Computed properties of Sr5Ca3 (I4/mmm)

This crystal was built from Sr (Fm-3m) by replacing 37.5% of the Sr by Ca in an ordered pattern.

How was it computed?
PBE: plane-wave DFT (VASP), gave the structure
SevenNet-l3i5: machine-learned potential, relaxed for itself

Computing times, on virtual CPUs of a shared server
Method | k-points | One run
PBE (VASP) | 5×5×5 | 3.6 min on 1 CPU
SevenNet-l3i5 | n/a | under 1 s on 1 CPU
One run is the wall time to compute the 8-atom cell from scratch, at fixed geometry with those k-points, plus any analysis of its bands, orbitals and charges, which differs between methods.

The density of states is a broadened average over interpolated bands, and can be 20% or more from the value at the Fermi level itself.

Where are the atoms?
The crystal is tetragonal (I4/mmm). Its primitive cell in extended XYZ format, in Å:
8
Lattice="0 5.8527 5.8214 5.8527 0 5.8214 5.8527 5.8527 0" pbc="T T T"
Ca 0 0 0
Ca 2.926 2.926 0
Ca 5.853 5.853 5.821
Sr 2.926 0 2.911
Sr 5.853 2.926 2.911
Sr 0 2.926 2.911
Sr 2.926 5.853 2.911
Sr 2.926 2.926 5.821

What does the calculation predict?
Formation energy (eV/atom): PBE gives 0.018, SevenNet-l3i5 gives 0.014
Volume per atom (Å³): PBE gives 49.85, SevenNet-l3i5 gives 49.85
Bulk modulus (GPa): PBE gives 13, SevenNet-l3i5 gives 14
Density of states within 0.4 eV of E_F (states/eV per atom): PBE gives 1.26
Shear modulus (GPa): PBE gives 6, SevenNet-l3i5 gives 6
Debye temperature from elasticity (K): PBE gives 151, SevenNet-l3i5 gives 144

It has no band gap in PBE, and the states at the Fermi level are mainly Sr d and Ca d. Local-orbital LDA in the program SIESTA has no result, as it relaxes the crystal to another structure.

What is known of its stability?
At 0 K, SevenNet-l3i5 finds no imaginary vibration in a supercell of 64 atoms. Its PBE energy of mixing from Sr and Ca in the Fm-3m structure is +18 meV/atom.